Computed properties of MoIrRh3Ni3 (P-4m2)

This crystal was derived from MoIrCo3Ni3 (P-4m2; itself made from IrCo3 by substitution) by replacing Co by Rh.

VASP relaxed the cell in PBEsol, with PBE PAW potentials (Ni, Mo_sv, Rh_pv, Ir), a 450 eV cutoff, Gaussian smearing of 0.1 eV. A copy was also relaxed with the hybrid HSE06 (our DFT code), the machine-learned potential MACE-MPA-0 and r2SCAN (our DFT code).

Computing times, on virtual CPUs of a shared AMD EPYC server
Method | k-points | One run
PBEsol (VASP) | 11×11×6 | not given
v2-sregTM (VASP) | 11×11×6 | not given
r2SCAN (our DFT code) | 11×11×6 | 66 s on 1 CPU
HSE06 (our DFT code) | 9×9×5 | 61 s on 8 CPUs
MACE-MPA-0 | n/a | under 1 s on 1 CPU
One run is the wall time to compute the 8-atom cell from scratch, at fixed geometry with those k-points, plus any analysis of its bands, orbitals and charges, which differs between methods.

The properties listed below are for a state with no moment on Ni. HSE06 tends to make a metal's bands too wide and its moments too large, so a GGA is often nearer to measurement. The density of states is a broadened average over interpolated bands, and can be 20% or more from the value at the Fermi level itself.

data_MoIrRh3Ni3
_symmetry_space_group_name_H-M 'P-4m2'
_symmetry_Int_Tables_number 115
_cell_length_a 3.682
_cell_length_b 3.682
_cell_length_c 7.482
_cell_angle_alpha 90
_cell_angle_beta 90
_cell_angle_gamma 90
loop_
_atom_site_label
_atom_site_fract_x
_atom_site_fract_y
_atom_site_fract_z
Rh1 0 0.5 0.2521
Rh2 0.5 0.5 0
Ni1 0.5 0 0.2524
Ni2 0.5 0.5 0.5
Mo1 0 0 0
Ir1 0 0 0.5

Property | PBEsol | HSE06 | MACE-MPA-0 | r2SCAN
Formation energy (eV/atom) | −0.017 | 0.071 | −0.022 | 0.013
Volume per atom (Å³) | 12.68 | 12.69 | 13.30 | 12.84
Bulk modulus (GPa) | n/a | n/a | 252 | 273
Density of states at E_F (states/eV per atom) | 1.61 | 0.91 | n/a | 1.55
Shear modulus (GPa) | n/a | n/a | 109 | 108
Debye temperature from elasticity (K) | n/a | n/a | 422 | 419
Highest phonon at Γ (cm⁻¹) | n/a | n/a | 199 | 236

It has no band gap in PBEsol, and the states at the Fermi level are mainly Ni d and Rh d. It has none in HSE06 either.

At 0 K, r2SCAN finds no imaginary vibration at the zone centre.